Crystal record: Ta2FeCoPd4 (Cmmm)

This crystal was built from TaCoNi2 (I4/mmm) by replacing 50% of the Co by Fe in an ordered pattern, then replacing Ni by Pd.

How was it computed?
The DFT code relaxed the cell in r2SCAN, with the DFT code's soft PAW datasets, plane waves to 500 eV, Gaussian smearing of 0.1 eV. A copy was also relaxed with the hybrid HSE06 and PBEsol.

Computing times, on virtual CPUs of a shared Intel Xeon server
Method | k-points | One run
r2SCAN | 9×9×7 | 3 min on 2 CPUs
PBEsol | 9×9×7 | 3 min on 2 CPUs
r2SCAN (second run) | 9×9×7 | 2.2 min on 2 CPUs
HSE06 | 7×7×6 | 1.8 min on 12 CPUs
PBEsol+DMFT (w2dynamics) | 8×8×6 | not given
One run is the wall time to compute the 8-atom cell from scratch, at fixed geometry with those k-points, plus any analysis of its bands, orbitals and charges, which differs between methods. DMFT's k-points and times are for primitive cells, which can have fewer atoms, and one run covers its bands and all the iterations of its loop.

r2SCAN tends to overstate a metal's moments. HSE06 tends to make a metal's bands too wide and its moments too large, so a GGA is often nearer to measurement. The density of states is a broadened average over interpolated bands, and can be 20% or more from the value at the Fermi level itself. The spins were started parallel, and another order may lie lower.

What does the calculation predict?
Formation energy (eV/atom): r2SCAN gives −0.265, HSE06 gives −0.409, PBEsol gives −0.309
Spin moment per atom (μB): r2SCAN gives 0.46, HSE06 gives 0.57, PBEsol gives 0.37
Volume per atom (Å³): r2SCAN gives 14.50, HSE06 gives 14.76, PBEsol gives 14.10
Bulk modulus (GPa): PBEsol gives 232
Density of states at E_F (states/eV per atom): r2SCAN gives 0.61, HSE06 gives 0.44, PBEsol gives 0.77

It has no band gap in r2SCAN, and the states at the Fermi level are mainly Ta d, Co d and Fe d. It has none in HSE06 either. The machine-learned potential PET-OMat-S disagrees on the bulk modulus, giving 169 GPa. Dynamical mean-field theory (PBEsol+DMFT in w2dynamics; U = 7.3 eV and J = 0.88 eV on Co d; U = 6.6 eV and J = 0.82 eV on Fe d; U = 5.1 eV and J = 0.7 eV on Pd d) describes the paramagnet at 600 K. Such results depend on U and J. The paramagnet is a metal whose quasiparticles are damped, so its mass enhancement is rough. It has a mass enhancement of 3.4 and unscreened d moments of up to 1.9 μB.

What is known of its stability?
At 0 K, r2SCAN finds it unstable, with imaginary vibration at the zone centre (down to 209i cm⁻¹), though PBEsol finds no imaginary vibration at the zone centre.

Where are the atoms?
The crystal is orthorhombic (Cmmm). Its primitive cell in fractional coordinates:
a, b, c = 4.809, 4.809, 5.403 Å; α, β, γ = 90°, 90°, 68.18°
Fe 0.5 0.5 0
Co 0 0 0.5
Pd 0 0.5 0.7489
Pd 0.5 0 0.2511
Pd 0.5 0 0.7489
Pd 0 0.5 0.2511
Ta 0 0 0
Ta 0.5 0.5 0.5